Monoclinic In2Ga6As6BiP from first principles

This crystal was built from InGa3As3Sb (R3m; itself made from GaAs by substitution) by replacing Sb by P, then replacing 50% of the P by Bi in an ordered pattern.

Method
The geometry is from r2SCAN (VASP, 450 eV cutoff) under symmetry constraints. Values from PBEsol (VASP) and the machine-learned potential PET-OMat-S follow a separate relaxation.

Computing times, on virtual CPUs of a shared Intel Xeon server
Method | k-points | One run
r2SCAN (VASP) | 8×5×3 | 4.5 min on 16 CPUs
PBEsol (VASP) | 8×5×3 | 3.6 min on 12 CPUs
r2SCAN-L (VASP) | 8×5×3 | 22 min on 8 CPUs
PET-OMat-S | n/a | under 1 s on 1 CPU
One run is the wall time to compute the 16-atom cell from scratch, at fixed geometry with those k-points, plus any analysis of its bands, orbitals and charges, which differs between methods.

The formation energy's elemental references include orthorhombic P. The density of states is a broadened average over interpolated bands, and can be 20% or more from the value at the Fermi level itself.

Properties
Formation energy (eV/atom): r2SCAN gives −0.326, PBEsol gives −0.192, PET-OMat-S gives −0.216
Volume per atom (Å³): r2SCAN gives 24.88, PBEsol gives 24.72, PET-OMat-S gives 25.95
Bulk modulus (GPa): PET-OMat-S gives 52
Density of states within 0.4 eV of E_F (states/eV per atom): r2SCAN gives 0.05, PBEsol gives 0.08

It has no band gap in r2SCAN. The tight-binding model GFN1-xTB has no result, as it failed a test of convergence.

Stability
At 0 K, PET-OMat-S finds no imaginary vibration in a supercell of 32 atoms. Its r2SCAN energy of mixing from InGa3As3P and InGa3As3Bi in the R3m structure is +12 meV/atom.

Structure
The crystal is monoclinic (Pm). Its primitive cell in extended XYZ format, in Å:
16
Lattice="4.1108 0 0 0 -7.152 -0.0036 0 2.3773 -13.5406" pbc="T T T"
Ga 0 -4.792 -13.224
Ga 2.055 -1.179 -13.507
Ga 2.055 -5.945 -6.873
Ga 0 -2.393 -6.932
Ga 0 -0.027 -10.138
Ga 2.055 -3.565 -10.133
As 0 -4.736 -6.082
As 2.055 -1.212 -6.164
As 2.055 1.191 -9.357
As 0 -2.395 -9.365
As 0 -0.043 -12.615
As 2.055 -3.544 -12.583
In 0 -4.612 -3.427
In 2.055 -1.376 -3.555
Bi 0 0.004 -2.337
P 2.055 -3.584 -2.374